Hexagonal NdRh3Ni3As4 from first principles

The starting structure is that of ScRh6P4 (P-6), with Sc replaced by Nd, the Rh on one of its sites replaced by Ni, and P replaced by As.

Method
VASP relaxed the atoms and the lattice in PBE, with PBE PAW potentials (Ni_pv, As, Rh_pv, Nd_3), a 520 eV cutoff, Gaussian smearing of 0.1 eV and 4×4×7 k-points along the computed cell's own vectors. The spins are collinear and spin–orbit coupling is left out, so no moment has an orbital part. An atom's moment is the part within a sphere round it, so the atoms' moments needn't add up to the cell's.

Computing times, on virtual CPUs of a shared Intel Xeon server
Method | k-points | Work | Runs | Total CPU time
PBE (VASP) | 4×4×7 | 1 cell of 11 atoms, relaxed | 7 | 5 h
A total includes any relaxation, mostly from another method's geometry, and further runs for band edges, spin states, other properties or references, whose cells and meshes can differ.

The 4f electrons of Nd are frozen in the core, as in Nd³⁺, so no computed moment includes theirs. By Hund's rules the free ion has 3.27 μB, from spin and orbit together, and a crystal's field can lower that. The PBE formation energy is against the pure elements, each relaxed by the same method, and has no fitted corrections. In a test on known compounds, such values lay typically 0.05 eV per atom from measured enthalpies, and over 0.18 in one case of ten. It doesn't show whether the crystal is stable against other compounds.

Results
Property | Method and value
Net spin moment of the 11-atom cell, without the 4f electrons of Nd | PBE gives 0.00 μB
Formation energy | PBE gives −0.585 eV/atom
Volume | PBE gives 15.12 Å³ per atom

In PBE the state given has no atom with a moment of 0.1 μB or more, and no gap or one of under 0.1 eV. Its spins started with sizes of 1.5 μB on Ni. The crystal was first relaxed from a start with parallel spins, and two other patterns of signs were then tried at that geometry. Both ended with much the same moments as the first. An order that wasn't tried may lie lower. The relaxation kept the symmetry of the atoms and their starting spins. Any distortions of under 0.02 Å were then averaged out. The crystal started in the space group P-6 and ended in P-6m2.

Structure
The crystal is hexagonal, P-6m2 (No. 187), with a = 7.068 Å, c = 3.844 Å. These and the sites are of the conventional cell, and the computed one has 11 atoms.

Element | Site | Position | Spin moment in PBE, without the 4f electrons of Nd (μB)
Ni | 3k | 0.4049, 0.2025, 1/2 | 0.00
As | 1e | 2/3, 1/3, 0 | 0.00
As | 3k | 0.1862, 0.3724, 1/2 | 0.00
Rh | 3j | 0.0629, 0.5315, 0 | 0.00
Nd | 1a | 0, 0, 0 | 0.00